Relaxed structures: HfZrRe2Si2

A uniaxial stress strained HfZrRe2Si2 along [100]. Positive strain is tensile. Indices refer to the conventional cell of the ordered crystal (Amm2). On the hexagonal axes of the simpler crystal in which Zr and Hf aren't told apart, [100] is of the type <0001>. The atoms and the rest of the lattice relaxed, so that the only stress is the imposed one.

HfZrRe2Si2 (Amm2), -0.75% uniaxial strain along [100], relaxed in PBE (VASP):
{"group": "Amm2", "cell": {"a": 6.784, "b": 12.115, "c": 6.994}, "sites": [["Hf", "2b", 0.5, 0, 0.4032], ["Hf", "4d", 0, 0.2014, 0.7986], ["Re", "4c", 0.2499, 0, 0.7442], ["Re", "8f", 0.2492, 0.1279, 0.1279], ["Si", "2a", 0, 0, 0.9996], ["Si", "2b", 0.5, 0, 0.0004], ["Si", "8f", 0.2493, "1/6", 0.5], ["Zr", "2a", 0, 0, 0.4034], ["Zr", "4e", 0.5, 0.2019, 0.7981]]}

HfZrRe2Si2 (Amm2), -1.5% uniaxial strain along [100], relaxed in PBE (VASP):
{"group": "Amm2", "cell": {"a": 6.733, "b": 12.14, "c": 7.009}, "sites": [["Hf", "2b", 0.5, 0, 0.4026], ["Hf", "4d", 0, 0.2011, 0.7989], ["Re", "4c", 0.2499, 0, 0.7438], ["Re", "8f", 0.2492, 0.1281, 0.1281], ["Si", "2a", 0, 0, 0.9996], ["Si", "2b", 0.5, 0, 0.0004], ["Si", "8f", 0.2493, 0.1667, 0.5], ["Zr", "2a", 0, 0, 0.4028], ["Zr", "4e", 0.5, 0.2016, 0.7984]]}

HfZrRe2Si2 (Amm2), -2.25% uniaxial strain along [100], relaxed in PBE (VASP):
{"group": "Amm2", "cell": {"a": 6.682, "b": 12.165, "c": 7.023}, "sites": [["Hf", "2b", 0.5, 0, 0.402], ["Hf", "4d", 0, 0.2008, 0.7992], ["Re", "4c", 0.2499, 0, 0.7434], ["Re", "8f", 0.2493, 0.1283, 0.1283], ["Si", "2a", 0, 0, 0.9997], ["Si", "2b", 0.5, 0, 0.0004], ["Si", "8f", 0.2493, 0.1667, 0.5], ["Zr", "2a", 0, 0, 0.4022], ["Zr", "4e", 0.5, 0.2013, 0.7987]]}

HfZrRe2Si2 (Amm2), -2.25% uniaxial strain along [100], other dimensions held, relaxed in PBE (VASP):
{"group": "Amm2", "cell": {"a": 6.682, "b": 12.09, "c": 6.98}, "sites": [["Hf", "2b", 0.5, 0, 0.4024], ["Hf", "4d", 0, 0.201, 0.799], ["Re", "4c", 0.2499, 0, 0.7435], ["Re", "8f", 0.2493, 0.1283, 0.1283], ["Si", "2a", 0, 0, 0.9996], ["Si", "2b", 0.5, 0, 0.0004], ["Si", "8f", 0.2493, 0.1667, 0.5], ["Zr", "2a", 0, 0, 0.4027], ["Zr", "4e", 0.5, 0.2015, 0.7985]]}
